Magnetic moments of Na6MnV2F18 (P1)

The starting structure is that of Li2MnF6 (P-3m1), with the Mn on one of its sites replaced by V, and Li replaced by Na.

Method
VASP relaxed the atoms and the lattice in PBE+U, with PBE PAW potentials (F, Na_pv, V_pv, Mn_pv), a 520 eV cutoff, Gaussian smearing of 0.05 eV, U = 3.25 eV on V d, U = 3.9 eV on Mn d and 3×3×5 k-points along the computed cell's own vectors. r2SCAN was run once at that geometry, with no U, from the same starting spins. The spins are collinear and spin–orbit coupling is left out, so no moment has an orbital part. An atom's moment is the part within a sphere round it, so the atoms' moments needn't add up to the cell's. In a test, such moments on V to Ni lay typically 0.2 to 0.4 μB from measured ordered moments. In a test, a search of spin orders like the one below ended with antiparallel spins for three in four known antiferromagnets, and with parallel ones for seven in eight ferromagnets.

Computing times, on virtual CPUs of a shared Intel Xeon server
Method | k-points | Work | Runs | Total CPU time
PBE+U (VASP) | 3×3×5 | 1 cell of 27 atoms, relaxed | 13 | 19 h
r2SCAN (VASP) | 3×3×5 | 1 cell of 27 atoms, fixed geometry | 1 | 3.3 h
A total includes any relaxation, mostly from another method's geometry, and further runs for band edges, spin states, other properties or references, whose cells and meshes can differ.

The relaxed crystal lies within 0.1 Å of the higher symmetry C2. In a test of crystals so near a higher symmetry, about one in twenty had stopped over 1 meV per atom short of its minimum. The PBE+U formation energy is against the pure elements, each relaxed by the same method but with no U on V or Mn. It includes the fitted corrections of Wang et al. (2021) that the Materials Project uses: −0.462 eV for each F, −1.700 eV for each V and −1.668 eV for each Mn. In a test on known compounds, such values lay typically 0.05 eV per atom from measured enthalpies, and over 0.18 in one case of ten. It doesn't show whether the crystal is stable against other compounds.

Results
Net spin moment of the 27-atom cell: PBE+U gives 5.00 μB, r2SCAN gives 5.00 μB
Formation energy: PBE+U gives −2.999 eV/atom
Volume: PBE+U gives 14.01 Å³ per atom

In PBE+U the state given has parallel spins, and a gap at the computed k-points. Its spins started with sizes of 3 μB on V and 5 μB on Mn. The crystal was first relaxed from a start with parallel spins, and two other patterns of signs were then tried at that geometry. The first state was taken further. The nearest other had antiparallel spins that don't cancel, with a net moment of 1.00 μB for this cell, and lay within 1 meV per atom of Mn or V of it, above or below. So small a difference leaves the true order open. While the symmetry was kept, the lowest of these states had partly filled d levels and no gap. So it was relaxed again with no symmetry, which lets the d orbitals fill otherwise. That lowered it by 38 meV per atom, and gave the structure and values here. The orders weren't compared again. Any distortions of under 0.02 Å were then averaged out. The crystal started in the space group P-3m1 and ended in P1. That change may belong to this one state at 0 K, and need not be seen in a sample.

Structure
The crystal is triclinic (P1). Its 27-atom cell in fractional coordinates:
a, b, c = 9.615, 9.638, 4.718 Å; α, β, γ = 90.05°, 89.79°, 120.08°
F 0.8128 0.9045 0.2114
F 0.9065 0.8115 0.7863
F 0.9069 0.0907 0.786
F 0.2426 0.7607 0.7294
F 0.2376 0.4789 0.7285
F 0.1866 0.0904 0.7856
F 0.4828 0.2443 0.2693
F 0.7578 0.5178 0.2682
F 0.7609 0.2401 0.2683
F 0.4225 0.5723 0.2667
F 0.4274 0.8554 0.2684
F 0.1475 0.573 0.2688
F 0.852 0.4245 0.7284
F 0.5761 0.1496 0.7304
F 0.5729 0.4287 0.729
F 0.0922 0.9045 0.2113
F 0.5165 0.7602 0.728
F 0.0932 0.184 0.21
Na 0.3397 0.3411 0.988
Na 0.9999 0.6573 0.9975
Na 0.6595 0.0009 0.0053
Na 0.3427 0.0011 0.005
Na 0.6568 0.6579 0.9962
Na 0.9995 0.3392 0.9996
V 0.6669 0.3339 0.4983
V 0.3325 0.6667 0.4989
Mn 0.9997 0.9977 0.9985

Spin moments in μB, in the same order of atoms:
PBE+U: −0.01 −0.01 −0.01 −0.01 0.01 −0.01 −0.01 −0.01 0.01 −0.01 0.01 −0.01 −0.01 −0.01 0.01 −0.01 −0.01 −0.01 0.00 0.00 0.00 0.00 0.00 0.00 0.98 0.98 2.98
r2SCAN: 0.02 0.02 0.02 −0.01 0.01 0.02 −0.01 −0.01 0.01 −0.01 0.01 −0.01 −0.01 −0.01 0.01 0.02 −0.01 0.02 0.00 0.00 0.00 0.00 0.00 0.00 0.97 0.97 2.84